Relaxed structures: NaSn2

Films of NaSn2 with (100) faces were cut to different thicknesses. Each has the bulk's composition, and bare surfaces. Indices refer to the conventional cell of the ordered crystal (Fmmm). The in-plane lattice was held at the bulk's, and all atoms relaxed.

NaSn2 (Fmmm), relaxed in PBEsol (VASP):
{"group": "Fmmm", "cell": {"a": 4.582, "b": 5.221, "c": 13.492}, "sites": [["Na", "4a", 0, 0, 0], ["Sn", "8i", 0, 0, 0.3236]]}

The (100) surface of NaSn2 (Fmmm), 4.7 Å film, relaxed in PBEsol (VASP):
6
Lattice="5.2168 0 0 -2.6084 6.7367 0 0 0 15.3298" pbc="T T F"
Na 2.608 0 6.355
Sn 0 2.428 6.573
Sn 2.608 4.309 6.573
Sn 2.608 2.428 8.757
Sn 0 4.309 8.757
Na 0 0 8.975

The (100) surface of NaSn2 (Fmmm), 7.0 Å film, relaxed in PBEsol (VASP):
9
Lattice="5.2168 0 0 -2.6084 6.7367 0 0 0 17.6596" pbc="T T F"
Na 2.608 0 6.343
Sn 0 2.556 6.491
Sn 2.608 4.181 6.491
Na 0 0 8.83
Sn 2.608 2.317 8.83
Sn 0 4.419 8.83
Sn 0 2.556 11.168
Sn 2.608 4.181 11.168
Na 2.608 0 11.316

The (100) surface of NaSn2 (Fmmm), 9.3 Å film, relaxed in PBEsol (VASP):
12
Lattice="5.2168 0 0 -2.6084 6.7367 0 0 0 19.9894" pbc="T T F"
Na 2.608 0 6.35
Sn 0 2.537 6.62
Sn 2.608 4.2 6.62
Na 0 0 8.76
Sn 2.608 2.31 8.888
Sn 0 4.427 8.888
Sn 0 2.31 11.101
Sn 2.608 4.427 11.101
Na 2.608 0 11.229
Sn 2.608 2.537 13.369
Sn 0 4.2 13.369
Na 0 0 13.64

The (100) surface of NaSn2 (Fmmm), 11.6 Å film, relaxed in PBEsol (VASP):
15
Lattice="5.2168 0 0 -2.6084 6.7367 0 0 0 22.3192" pbc="T T F"
Na 2.608 0 6.41
Sn 0 2.567 6.612
Sn 2.608 4.169 6.612
Na 0 0 8.764
Sn 2.608 2.345 8.938
Sn 0 4.391 8.938
Na 2.608 0 11.16
Sn 0 2.365 11.16
Sn 2.608 4.372 11.16
Sn 2.608 2.345 13.382
Sn 0 4.391 13.382
Na 0 0 13.555
Sn 0 2.567 15.707
Sn 2.608 4.169 15.707
Na 2.608 0 15.91
